Crystal record: Ta3C (Cmcm)

This crystal was derived from V3C (Cmcm) by replacing V by Ta.

How was it computed?
The geometry is from r2SCAN (VASP, 520 eV cutoff) under symmetry constraints. Values from the machine-learned potential PET-OMat-S follow a separate relaxation.

Computing times, on virtual CPUs of a shared Intel Xeon server
Method | k-points | One run
r2SCAN (VASP) | 12×12×5 | 3.7 min on 4 CPUs
r2SCAN+rVV10 (VASP) | 12×12×5 | 4.3 min on 4 CPUs
mBEEF (VASP) | 12×12×5 | 2.9 min on 4 CPUs
PET-OMat-S | n/a | under 1 s on 1 CPU
One run is the wall time to compute the 8-atom cell from scratch, at fixed geometry with those k-points, plus any analysis of its bands, orbitals and charges, which differs between methods.

A machine-learned potential finds that this structure, once disturbed, distorts and gains at least 193 meV per atom. The formation energy's elemental references include diamond-cubic C. Optical values are for the mean permittivity over polarisations, from direct transitions, broadened by 0.1 eV or more, and lack excitons, local fields and phonons. They have a k-mesh of their own (18×18×8), which can leave them a few per cent off. Free electrons have Gaussian fillings of 0.2 eV here, and an assumed damping of 0.1 eV. In tests on known metals, the reflectance of orange or red light was typically 5 points off, but up to 30 in coloured ones such as copper and gold. In tests on known crystals, the index and extinction at 193 nm were typically 0.1 off, and at times 0.6. The density of states is a broadened average over interpolated bands, and can be 20% or more from the value at the Fermi level itself.

Where are the atoms?
The crystal is orthorhombic (Cmcm). Its primitive cell in POSCAR format:
Ta3C
1.0
1.6192 -4.7071 0
1.6192 4.7071 0
0 0 7.5768
C Ta
2 6
Direct
0.235 0.765 0.25
0.765 0.235 0.75
0.9494 0.0506 0.25
0.0506 0.9494 0.75
0.6469 0.3531 0.0591
0.3531 0.6469 0.9409
0.3531 0.6469 0.5591
0.6469 0.3531 0.4409

What does the calculation predict?
Formation energy (eV/atom): r2SCAN gives −0.147, PET-OMat-S gives −0.090
Volume per atom (Å³): r2SCAN gives 14.44, PET-OMat-S gives 14.58
Reflectance at 589 nm (%): r2SCAN gives 55.1
Refractive index at 589 nm: r2SCAN gives 3.74
Extinction coefficient at 193 nm: r2SCAN gives 2.58
Bulk modulus (GPa): PET-OMat-S gives 235
Density of states at E_F (states/eV per atom): r2SCAN gives 0.43

It has no band gap in r2SCAN, and the states at the Fermi level are mainly Ta d. In VASP, PBEsol gives a refractive index at 589 nm of 3.75 (while in GPAW it gives 3.46) and an extinction coefficient at 193 nm of 2.80 (while in GPAW it gives 2.57).

What is known of its stability?
At 0 K, PET-OMat-S finds it unstable, with imaginary vibration in a supercell of 64 atoms (down to 62i cm⁻¹).